Relaxed structures: TlSe

Biaxial strain was applied to TlSe in the (0001) plane. Positive strain is tensile. The atoms and the rest of the lattice relaxed, so that the only stress is the imposed one.

TlSe (P63/mmc), relaxed in rSCAN (GPAW):
{"group": "P6_3/mmc", "cell": {"a": 5.124, "c": 5.826}, "sites": [["Se", "2c", "1/3", "2/3", 0.25], ["Tl", "2d", "1/3", "2/3", 0.75]]}

TlSe (P63/mmc), -0.5% biaxial strain in the (0001) plane, relaxed in r2SCAN (VASP):
{"group": "P6_3/mmc", "cell": {"a": 5.1, "c": 5.866}, "sites": [["Se", "2c", "1/3", "2/3", 0.25], ["Tl", "2d", "1/3", "2/3", 0.75]]}

TlSe (P63/mmc), -0.5% biaxial strain in the (0001) plane, relaxed in PBE (GPAW):
{"group": "P6_3/mmc", "cell": {"a": 5.139, "c": 5.927}, "sites": [["Se", "2c", "1/3", "2/3", 0.25], ["Tl", "2d", "1/3", "2/3", 0.75]]}

TlSe (P63/mmc), +0.5% biaxial strain in the (0001) plane, relaxed in r2SCAN (VASP):
{"group": "P6_3/mmc", "cell": {"a": 5.151, "c": 5.826}, "sites": [["Se", "2c", "1/3", "2/3", 0.25], ["Tl", "2d", "1/3", "2/3", 0.75]]}

TlSe (P63/mmc), +0.5% biaxial strain in the (0001) plane, relaxed in PBE (GPAW):
{"group": "P6_3/mmc", "cell": {"a": 5.19, "c": 5.896}, "sites": [["Se", "2c", "1/3", "2/3", 0.25], ["Tl", "2d", "1/3", "2/3", 0.75]]}

TlSe (P63/mmc), +1% biaxial strain in the (0001) plane, relaxed in r2SCAN (VASP):
{"group": "P6_3/mmc", "cell": {"a": 5.177, "c": 5.796}, "sites": [["Se", "2c", "1/3", "2/3", 0.25], ["Tl", "2d", "1/3", "2/3", 0.75]]}

TlSe (P63/mmc), +1% biaxial strain in the (0001) plane, relaxed in PBE (GPAW):
{"group": "P6_3/mmc", "cell": {"a": 5.216, "c": 5.876}, "sites": [["Se", "2c", "1/3", "2/3", 0.25], ["Tl", "2d", "1/3", "2/3", 0.75]]}

TlSe (P63/mmc), +1% biaxial strain in the (0001) plane, relaxed in rSCAN (GPAW):
{"group": "P6_3/mmc", "cell": {"a": 5.175, "c": 5.779}, "sites": [["Se", "2c", "1/3", "2/3", 0.25], ["Tl", "2d", "1/3", "2/3", 0.75]]}

TlSe (P63/mmc), +1% biaxial strain in the (0001) plane, other dimensions held, relaxed in r2SCAN (VASP):
{"group": "P6_3/mmc", "cell": {"a": 5.177, "c": 5.848}, "sites": [["Se", "2c", "1/3", "2/3", 0.25], ["Tl", "2d", "1/3", "2/3", 0.75]]}

TlSe (P63/mmc), +1% biaxial strain in the (0001) plane, other dimensions held, relaxed in PBE (GPAW):
{"group": "P6_3/mmc", "cell": {"a": 5.216, "c": 5.913}, "sites": [["Se", "2c", "1/3", "2/3", 0.25], ["Tl", "2d", "1/3", "2/3", 0.75]]}
